Crystal record: Ba4Sr4SiGe3 (P-43m)

Ba4Sr4SiGe3 was modelled from BaSrSi (F-43m) by replacing 75% of the Si by Ge in an ordered pattern.

Method
Structure relaxed by HSE06 in the program VASP. Also run on that structure: r2SCAN-L (VASP). Relaxed separately: r2SCAN (VASP) and the machine-learned potential PET-MAD-S 1.6.

Computing times, on virtual CPUs of a shared Intel Xeon server
Method | k-points | One run
HSE06 (VASP) | 2×2×2 | 4.5 min on 12 CPUs
r2SCAN (VASP) | 4×4×4 | 3.7 min on 6 CPUs
r2SCAN-L (VASP) | 4×4×4 | 37 min on 2 CPUs
TPSSh (VASP) | 2×2×2 | 4.4 min on 12 CPUs
PET-MAD-S 1.6 | n/a | under 1 s on 1 CPU
One run is the wall time to compute the 12-atom cell from scratch, at fixed geometry with those k-points, plus any analysis of its bands, orbitals and charges, which differs between methods. Semilocal runs correct the energies, forces and stresses of HSE06 (VASP) for a coarse k-mesh, and a single run's time leaves them out.

r2SCAN-L is an orbital-free form of r2SCAN, which takes the density's Laplacian in place of the kinetic energy density. r2SCAN-L typically makes a semiconductor's gap 0.8 eV too narrow. The HSE06 k-mesh is coarse, which can put its gap about 0.05 eV off.

Structure
The crystal is cubic (P-43m). Its primitive cell in POSCAR format:
Ba4Sr4SiGe3
1.0
0 -7.875 0
-7.875 0 0
0 0 -7.875
Ge Si Sr Ba
3 1 4 4
Direct
0.25 0.25 0.25
0.25 0.75 0.75
0.75 0.25 0.75
0.75 0.75 0.25
0.5011 0.5011 0.4989
0.5011 0.9989 0.0011
0.9989 0.5011 0.0011
0.9989 0.9989 0.4989
0.0001 0.0001 0.9999
0.0001 0.4999 0.5001
0.4999 0.0001 0.5001
0.4999 0.4999 0.9999

Stability
At 0 K, PET-MAD-S 1.6 finds no imaginary vibration at the zone centre.

Properties
Band gap (eV): HSE06 gives 0.56, r2SCAN gives 0.34, r2SCAN-L gives 0.27
Formation energy (eV/atom): HSE06 gives −0.497, r2SCAN gives −0.562, PET-MAD-S 1.6 gives −0.602
Volume per atom (Å³): HSE06 gives 40.70, r2SCAN gives 40.40, PET-MAD-S 1.6 gives 39.79
Bulk modulus (GPa): PET-MAD-S 1.6 gives 28
Harmonic-mean electron mass (m_e): r2SCAN gives 1.115

In HSE06 the gap is direct in this ordered cell; the valence edge is mainly Ge p; the conduction edge is mainly Sr d and Ba d.